Relaxed structures: Zr2Ti2N3

Films of Zr2Ti2N3 were cut with (001) or (110) faces. Each has the bulk's composition, and bare surfaces. Indices refer to the conventional cell of the ordered crystal (C2/m). The in-plane lattice was held at the bulk's, and all atoms relaxed.

The (110) surface of Zr2Ti2N3 (C2/m), 9.0 Å film, relaxed in r2SCAN:
21
Lattice="5.3098 -0.0298 0 -1.4625 5.3868 0 0 0 21.2931" pbc="T T F"
Zr -0.51 4.623 6.576
N 3.152 3.476 6.995
Ti 1.457 2.398 7.254
N 0.043 0.907 7.608
Ti 2.378 4.935 8.105
N 0.583 3.865 8.339
Zr 4.16 2.454 8.745
Zr 1.174 0.258 9.483
N 3.205 4.276 9.896
Ti 1.41 3.283 10.205
N -0.01 1.862 10.647
Ti 3.879 0.411 11.089
N 0.622 4.804 11.397
Zr 4.115 3.436 11.81
Zr 1.129 1.24 12.548
N 3.244 5.216 12.954
Ti 1.449 4.146 13.188
N -0.063 2.817 13.685
Ti 3.832 1.295 14.039
N 2.137 0.218 14.298
Zr -0.973 4.488 14.717

The (110) surface of Zr2Ti2N3 (C2/m), 9.0 Å film, relaxed in PBEsol:
21
Lattice="5.2867 0 0 -1.4262 5.3342 0 0 0 21.2931" pbc="T T F"
Zr -0.474 4.592 6.614
N 3.162 3.47 6.992
Ti 1.492 2.367 7.298
N 0.048 0.905 7.61
Ti 2.39 4.909 8.109
N 0.616 3.84 8.356
Zr 4.188 2.478 8.752
Zr 1.131 0.244 9.505
N 3.208 4.259 9.898
Ti 1.427 3.265 10.194
N 0 1.846 10.647
Ti 3.859 0.428 11.099
N 0.653 4.768 11.395
Zr 4.156 3.449 11.788
Zr 1.099 1.215 12.541
N 3.245 5.186 12.937
Ti 1.47 4.118 13.184
N -0.048 2.788 13.683
Ti 3.795 1.326 13.995
N 2.125 0.223 14.301
Zr -0.952 4.435 14.679
